KBaTiNbO6 (F-43m)

This crystal was built from NaBaTiNbO6 (F-43m) by replacing Na by K.

r2SCAN: meta-GGA DFT (VASP), gave the structure
HSE06: hybrid DFT (Quantum ESPRESSO), at the r2SCAN geometry
PBEsol: plane-wave DFT (VASP), relaxed for itself

Computing times, on virtual CPUs of a shared AMD EPYC server
Method | k-points | One run
r2SCAN (VASP) | 6×6×6 | not given
r2SCAN (GPAW) | 6×6×6 | 3.4 min on 6 CPUs
PBEsol (VASP) | 6×6×6 | not given
mBJ (VASP) | 6×6×6 | not given
HSE06 (Quantum ESPRESSO) | 3×3×3 | not given
One run is the wall time to compute the 10-atom cell from scratch, at fixed geometry with those k-points, plus any analysis of its bands, orbitals and charges, which differs between methods.

A machine-learned potential finds that this structure, once disturbed, distorts and gains at least 11 meV per atom.

The crystal is cubic (F-43m). Its primitive cell in POSCAR format:
KBaTiNbO6
1.0
0 3.9974 3.9974
3.9974 0 3.9974
3.9974 3.9974 0
O K Ti Nb Ba
6 1 1 1 1
Direct
0.9992 0.5008 0.5008
0.5008 0.9992 0.9992
0.5008 0.9992 0.5008
0.9992 0.5008 0.9992
0.9992 0.9992 0.5008
0.5008 0.5008 0.9992
0 0 0
0.75 0.75 0.75
0.25 0.25 0.25
0.5 0.5 0.5

Ti has 6 O at 1.99 Å; Nb has 6 O at 2.00 Å.

At 0 K, PBEsol finds it unstable, with imaginary vibration at the zone centre (down to 170i cm⁻¹).

Property | Method and value
Band gap (eV) | r2SCAN gives 2.03, HSE06 gives 2.99, PBEsol gives 1.62
Formation energy (eV/atom) | r2SCAN gives −3.130, PBEsol gives −2.945
Volume per atom (Å³) | r2SCAN gives 12.77, PBEsol gives 12.60
Harmonic-mean electron mass (m_e) | r2SCAN gives 0.522, PBEsol gives 0.470
Highest TO phonon at Γ (cm⁻¹) | PBEsol gives 814

In r2SCAN the gap is direct; the valence edge is mainly O p; the conduction edge is mainly Ti d and Nb d.